Crystal record: Pb3Sn2HgS6 (C2/m)

This crystal was built from Pb3Sn2HgSe6 (C2/m) by replacing Se by S.

Method
The geometry is from PBEsol (our DFT code, 420 eV cutoff) under symmetry constraints. Values from the hybrid HSE06 (our DFT code) and the machine-learned potential PET-MAD-S 1.6 follow a separate relaxation.

Computing times, on virtual CPUs of a shared AMD EPYC server
Method | k-points | One run
PBEsol (our DFT code) | 7×4×7 | 91 s on 1 CPU
r2SCAN (our DFT code) | 7×4×7 | 84 s on 1 CPU
HSE06 (our DFT code) | 7×4×7 | 54 s on 12 CPUs
PET-MAD-S 1.6 | n/a | under 1 s on 1 CPU
One run is the wall time to compute the 12-atom cell from scratch, at fixed geometry with those k-points, plus any analysis of its bands, orbitals and charges, which differs between methods.

Spin-orbit coupling is left out of the properties listed below, though the crystal holds Hg and Pb. The formation energy's elemental references include the S8 molecule.

Structure
The crystal is monoclinic (C2/m). Its primitive cell in extended XYZ format, in Å:
12
Lattice="0 4.1276 0 -2.0304 0 7.9753 8.8525 -2.0638 -0.0869" pbc="T T T"
S 1.5 0 4.637
S 5.322 2.064 3.252
S 2.855 0 0.631
S 3.967 2.064 7.257
S 7.291 0 5.861
S -0.469 2.064 2.027
Sn 5.638 0 1.273
Sn 1.184 2.064 6.615
Hg -1.015 0 3.988
Pb 0 0 0
Pb 4.578 0 5.238
Pb 2.244 2.064 2.65

Properties
Property | PBEsol | HSE06 | PET-MAD-S 1.6
Band gap (eV) | 0.04 | 0.71 | n/a
Formation energy (eV/atom) | −0.437 | −0.403 | −0.509
Volume per atom (Å³) | 24.22 | 25.52 | 26.24
Bulk modulus (GPa) | 52 | n/a | 29
Harmonic-mean hole mass (m_e) | n/a | 0.17 | n/a

The PBEsol gap is so narrow that the bands may be crossed or inverted. VdW-DF2 in the program VASP disagrees on the volume per atom, giving 28.47 Å³. The hybrid HSE12 in our DFT code has no result, as its relaxation didn't settle in 14 steps.

Stability
At 0 K, PBEsol finds no imaginary vibration at the zone centre, though r2SCAN in our DFT code finds it unstable, with imaginary vibration at the zone centre (down to 56i cm⁻¹).